Computed properties of AgPtNi2Cd3Sn3 (Pm)

AgPtNi2Cd3Sn3 was modelled from Pt2Ni2Cd3Sn3 (Pm; itself made from Ni2In3 by substitution) by replacing 50% of the Pt by Ag in an ordered pattern.

The geometry is from PBE (420 eV cutoff) under symmetry constraints. Values from the machine-learned potential MACE-MPA-0 and r2SCAN follow a separate relaxation.

Computing times, on virtual CPUs of a shared Intel Xeon (Granite Rapids) server
Method | k-points | One run
PBE | 6×8×4 | 3.8 min on 2 CPUs
r2SCAN | 6×8×4 | 3 min on 2 CPUs
MACE-MPA-0 | n/a | under 1 s on 1 CPU
One run is the wall time to compute the 10-atom cell from scratch, at fixed geometry with those k-points, plus any analysis of its bands, orbitals and charges, which differs between methods.

The density of states is a broadened average over interpolated bands, and can be 20% or more from the value at the Fermi level itself. The properties listed below are for a state with no moment on Ni.

The crystal is monoclinic, Pm (No. 6), with a = 5.483 Å, b = 4.506 Å, c = 8.078 Å, β = 90.3°. Its sites are Ni 1a (0.888, 0, 0.662), 1b (0.837, 1/2, 0.186); Cd 1b (0.662, 1/2, 0.864), 1a (0.992, 0, 0.003), 1b (0.329, 1/2, 0.160); Sn 1a (0.400, 0, 0.660), 1a (0.637, 0, 0.292), 1b (0.943, 1/2, 0.499); Ag 1b (0.162, 1/2, 0.817); Pt 1a (0.149, 0, 0.357).

Method | Formation energy (eV/atom) | Volume per atom (Å³) | Bulk modulus (GPa) | Density of states within 0.4 eV of E_F (states/eV per atom)
PBE | −0.131 | 19.96 | n/a | 0.35
MACE-MPA-0 | −0.132 | 20.00 | 76 | n/a
r2SCAN | −0.120 | 19.25 | n/a | 0.29

It has no band gap in PBE.

At 0 K, MACE-MPA-0 finds no imaginary vibration in a supercell of 80 atoms. Its PBE energy of mixing from Pt2Ni2Cd3Sn3 and Ag2Ni2Cd3Sn3 in the Pm structure is +5 meV/atom.